Orthorhombic TiMoCu6 from first principles

This crystal was modelled from TiTaCu6 (Pmm2; itself made from TiCu3 by substitution) by replacing Ta by Mo.

We optimised the atoms and lattice with plane-wave r2SCAN in VASP, keeping the symmetry. For comparison we relaxed it with the machine-learned potential PET-OMAD-S.

Computing times, on virtual CPUs of a shared AMD EPYC server
Method | k-points | One run
r2SCAN (VASP) | 9×7×9 | not given
r2SCAN (GPAW) | 9×7×9 | 4.4 min on 8 CPUs
rSCAN (GPAW) | 9×7×9 | 5.3 min on 8 CPUs
PET-OMAD-S | n/a | under 1 s on 1 CPU
One run is the wall time to compute the 8-atom cell from scratch, at fixed geometry with those k-points, plus any analysis of its bands, orbitals and charges, which differs between methods.

The density of states is a broadened average over interpolated bands, and can be 20% or more from the value at the Fermi level itself.

The crystal is orthorhombic (Pmm2). Its primitive cell in extended XYZ format, in Å:
8
Lattice="4.2207 0 0 0 0 -5.5802 0 4.2821 0" pbc="T T T"
Ti 2.11 2.929 -2.79
Cu 0 3.498 -4.192
Cu 2.11 0.796 -4.21
Cu 2.11 2.97 0
Cu 0 1.294 -2.79
Cu 2.11 0.796 -1.37
Cu 0 3.498 -1.388
Mo 0 1.349 0

At 0 K, PET-OMAD-S finds no imaginary vibration in a supercell of 64 atoms. In r2SCAN it is unstable against its elements.

Method | Formation energy (eV/atom) | Volume per atom (Å³) | Bulk modulus (GPa) | Density of states at E_F (states/eV per atom)
r2SCAN | 0.109 | 12.61 | n/a | 0.38
PET-OMAD-S | 0.089 | 12.42 | 163 | n/a

It has no band gap in r2SCAN, and the states at the Fermi level are mainly Mo d, Cu d and Ti d.